Relaxed structures: MnN

In MnN, every Mn atom was replaced by Co or Ni. Each began in the structure of MnN, and the atoms and the lattice relaxed within its symmetry.

MnN (F-43m), relaxed in r2SCAN (VASP):
{"group": "F-43m", "cell": {"a": 4.231}, "sites": [["Mn", "4a", 0, 0, 0], ["N", "4c", 0.25, 0.25, 0.25]]}

MnN (F-43m), relaxed in SOGGA (VASP):
{"group": "F-43m", "cell": {"a": 4.196}, "sites": [["Mn", "4a", 0, 0, 0], ["N", "4c", 0.25, 0.25, 0.25]]}

MnN (F-43m), relaxed in LDA (GPAW):
{"group": "F-43m", "cell": {"a": 4.165}, "sites": [["Mn", "4a", 0, 0, 0], ["N", "4c", 0.25, 0.25, 0.25]]}

MnN (F-43m), relaxed in r2SCAN+rVV10 (VASP):
{"group": "F-43m", "cell": {"a": 4.224}, "sites": [["Mn", "4a", 0, 0, 0], ["N", "4c", 0.25, 0.25, 0.25]]}

CoN (F-43m), relaxed in SOGGA (VASP):
{"group": "F-43m", "cell": {"a": 4.185}, "sites": [["Co", "4a", 0, 0, 0], ["N", "4c", 0.25, 0.25, 0.25]]}

CoN (F-43m), relaxed in r2SCAN+rVV10 (VASP):
{"group": "F-43m", "cell": {"a": 4.212}, "sites": [["Co", "4a", 0, 0, 0], ["N", "4c", 0.25, 0.25, 0.25]]}

NiN (F-43m), relaxed in r2SCAN (VASP):
{"group": "F-43m", "cell": {"a": 4.284}, "sites": [["N", "4c", 0.25, 0.25, 0.25], ["Ni", "4a", 0, 0, 0]]}

NiN (F-43m), relaxed in PBEsol (VASP):
{"group": "F-43m", "cell": {"a": 4.265}, "sites": [["N", "4c", 0.25, 0.25, 0.25], ["Ni", "4a", 0, 0, 0]]}

NiN (F-43m), relaxed in SOGGA (VASP):
{"group": "F-43m", "cell": {"a": 4.253}, "sites": [["N", "4c", 0.25, 0.25, 0.25], ["Ni", "4a", 0, 0, 0]]}

NiN (F-43m), relaxed in LDA (GPAW):
{"group": "F-43m", "cell": {"a": 4.223}, "sites": [["N", "4c", 0.25, 0.25, 0.25], ["Ni", "4a", 0, 0, 0]]}

NiN (F-43m), relaxed in r2SCAN+rVV10 (VASP):
{"group": "F-43m", "cell": {"a": 4.275}, "sites": [["N", "4c", 0.25, 0.25, 0.25], ["Ni", "4a", 0, 0, 0]]}

NiN (F-43m), held on the lattice of MnN, spin-polarized, relaxed in r2SCAN (VASP):
{"group": "F-43m", "cell": {"a": 4.231}, "sites": [["N", "4c", 0.25, 0.25, 0.25], ["Ni", "4a", 0, 0, 0]]}

NiN (F-43m), held on the lattice of MnN, spin-polarized, relaxed in PBEsol (VASP):
{"group": "F-43m", "cell": {"a": 4.206}, "sites": [["N", "4c", 0.25, 0.25, 0.25], ["Ni", "4a", 0, 0, 0]]}

NiN (F-43m), held on the lattice of MnN, spin-polarized, relaxed in SOGGA (VASP):
{"group": "F-43m", "cell": {"a": 4.196}, "sites": [["N", "4c", 0.25, 0.25, 0.25], ["Ni", "4a", 0, 0, 0]]}

NiN (F-43m), held on the lattice of MnN, spin-polarized, relaxed in LDA (GPAW):
{"group": "F-43m", "cell": {"a": 4.165}, "sites": [["N", "4c", 0.25, 0.25, 0.25], ["Ni", "4a", 0, 0, 0]]}

NiN (F-43m), held on the lattice of MnN, spin-polarized, relaxed in r2SCAN+rVV10 (VASP):
{"group": "F-43m", "cell": {"a": 4.224}, "sites": [["N", "4c", 0.25, 0.25, 0.25], ["Ni", "4a", 0, 0, 0]]}
